Relaxed structures: Mg6CrS8

One point defect at a time was put into Mg6CrS8: S vacancy (6-fold site); O interstitial. The perfect cell has 30 atoms. Its lattice was held, and the atoms relaxed.

Mg6CrS8 (Fm-3m), spin-polarized, relaxed in r2SCAN:
{"group": "Fm-3m", "cell": {"a": 10.317}, "sites": [["Cr", "4a", 0, 0, 0], ["Mg", "24d", 0, 0.25, 0.25], ["S", "8c", 0.25, 0.25, 0.25], ["S", "24e", 0, 0, 0.2357]]}

Mg6CrS8 (Fm-3m), spin-polarized, relaxed in PBEsol:
{"group": "Fm-3m", "cell": {"a": 10.265}, "sites": [["Cr", "4a", 0, 0, 0], ["Mg", "24d", 0, 0.25, 0.25], ["S", "8c", 0.25, 0.25, 0.25], ["S", "24e", 0, 0, 0.2328]]}

A neutral S vacancy (6-fold site) in Mg6CrS8 (Fm-3m), 30-atom cell, spin-polarized, relaxed in r2SCAN:
{"group": "P-4m2", "cell": {"a": 7.295, "c": 10.317}, "sites": [["Cr", "2g", 0, 0.5, 0.2538], ["Mg", "2e", 0, 0, 0.2329], ["Mg", "2f", 0.5, 0.5, 0.2481], ["Mg", "4h", 0.2503, 0.2503, 0], ["Mg", "4i", 0.2658, 0.2658, 0.5], ["S", "1a", 0, 0, 0], ["S", "1b", 0.5, 0.5, 0], ["S", "1c", 0.5, 0.5, 0.5], ["S", "2g", 0, 0.5, 0.0168], ["S", "2g", 0, 0.5, 0.4897], ["S", "8l", 0.2321, 0.2585, 0.2578]]}

A neutral S vacancy (6-fold site) in Mg6CrS8 (Fm-3m), 30-atom cell, spin-polarized, relaxed in PBEsol:
{"group": "P-4m2", "cell": {"a": 7.258, "c": 10.265}, "sites": [["Cr", "2g", 0, 0.5, 0.2529], ["Mg", "2e", 0, 0, 0.2347], ["Mg", "2f", 0.5, 0.5, 0.2487], ["Mg", "4h", 0.25, 0.25, 0], ["Mg", "4i", 0.2641, 0.2641, 0.5], ["S", "1a", 0, 0, 0], ["S", "1b", 0.5, 0.5, 0], ["S", "1c", 0.5, 0.5, 0.5], ["S", "2g", 0, 0.5, 0.0179], ["S", "2g", 0, 0.5, 0.4873], ["S", "8l", 0.2305, 0.2606, 0.2571]]}

A neutral O interstitial in Mg6CrS8 (Fm-3m), 30-atom cell, spin-polarized, relaxed in r2SCAN:
31
Lattice="0 -5.1585 -5.1585 0 -5.1585 5.1585 -10.317 0 0" pbc="T T T"
O -4.513 -5.811 -3.008
S -0.057 -5.165 -2.809
Mg -2.534 -5.293 -2.746
S -7.669 -7.639 -2.596
Mg -7.961 -5.119 -2.536
S -5.389 -4.765 -2.205
S -10.312 -7.893 -0.073
Mg -2.567 -7.787 -0.11
S -5.194 -7.529 -0.077
S -2.837 -5.211 -0.146
S -5.192 -2.722 -0.078
Mg -2.565 -2.651 -0.109
S -10.3 -2.446 -0.079
S -7.852 -10.277 0.008
Mg -7.765 -7.712 -0.019
Mg -7.746 -2.523 -0.009
Cr -5.292 -5.162 0.071
S -7.688 -5.12 0.067
Mg -2.518 -5.228 2.435
S -5.143 -5.064 2.446
S -2.613 -7.805 2.467
Mg -0.02 -7.749 2.496
Mg -5.135 -7.49 2.499
S -2.479 -2.717 2.473
Mg -10.271 -2.588 2.509
Mg -5.058 -2.578 2.489
S -7.745 -7.704 2.568
S -10.267 -5.175 2.646
Mg -7.729 -5.095 2.616
Cr -10.291 -5.182 5.037
S -2.385 -5.216 5.013

A neutral O interstitial in Mg6CrS8 (Fm-3m), 30-atom cell, spin-polarized, relaxed in PBEsol:
31
Lattice="0 -5.1323 -5.1323 0 -5.1323 5.1323 -10.2645 0 0" pbc="T T T"
O -4.482 -5.771 -3.016
S -0.046 -5.139 -2.812
Mg -2.518 -5.265 -2.723
S -7.629 -7.608 -2.578
Mg -7.892 -5.095 -2.511
S -5.341 -4.719 -2.176
S 0 -7.887 -0.069
Mg -2.565 -7.744 -0.113
S -5.179 -7.462 -0.094
S -2.864 -5.182 -0.147
S -5.178 -2.733 -0.079
Mg -2.558 -2.641 -0.104
S -10.25 -2.408 -0.074
S -7.838 -10.239 0.018
Mg -7.728 -7.691 -0.01
Cr -5.307 -5.125 0.04
Mg -7.715 -2.523 -0.007
S -7.649 -5.113 0.085
Mg -2.496 -5.205 2.41
S -5.113 -5.017 2.393
S -2.596 -7.767 2.454
Mg -0.011 -7.709 2.489
Mg -5.109 -7.437 2.482
S -2.46 -2.708 2.46
Mg -10.213 -2.575 2.5
Mg -5.032 -2.543 2.462
S -7.699 -7.673 2.561
Mg -7.68 -5.077 2.621
S -10.203 -5.15 2.663
Cr -10.238 -5.156 5.022
S -2.34 -5.188 4.987
